Relaxed structures: Fe2CoNi

In Fe2CoNi, every Ni atom was replaced by Pd or Pt. Each began in the structure of Fe2CoNi, and the atoms and the lattice relaxed within its symmetry.

Fe2CoNi (P-6m2), spin-polarized, relaxed in PBEsol (VASP):
{"group": "P-6m2", "cell": {"a": 2.469, "c": 8.097}, "sites": [["Co", "1b", 0, 0, 0.5], ["Fe", "2h", "1/3", "2/3", 0.25], ["Ni", "1e", "2/3", "1/3", 0]]}

Fe2CoPd (P-6m2), spin-polarized, relaxed in PBEsol (VASP):
{"group": "P-6m2", "cell": {"a": 2.613, "c": 8.198}, "sites": [["Co", "1b", 0, 0, 0.5], ["Fe", "2h", "1/3", "2/3", 0.264], ["Pd", "1e", "2/3", "1/3", 0]]}

Fe2CoPt (P-6m2), spin-polarized, relaxed in PBEsol (VASP):
{"group": "P-6m2", "cell": {"a": 2.637, "c": 8.195}, "sites": [["Co", "1b", 0, 0, 0.5], ["Fe", "2h", "1/3", "2/3", 0.266], ["Pt", "1e", "2/3", "1/3", 0]]}

Fe2CoPd (P-6m2), held on the lattice of Fe2CoNi, spin-polarized, relaxed in PBEsol (VASP):
{"group": "P-6m2", "cell": {"a": 2.469, "c": 8.097}, "sites": [["Co", "1b", 0, 0, 0.5], ["Fe", "2h", "1/3", "2/3", 0.2632], ["Pd", "1e", "2/3", "1/3", 0]]}
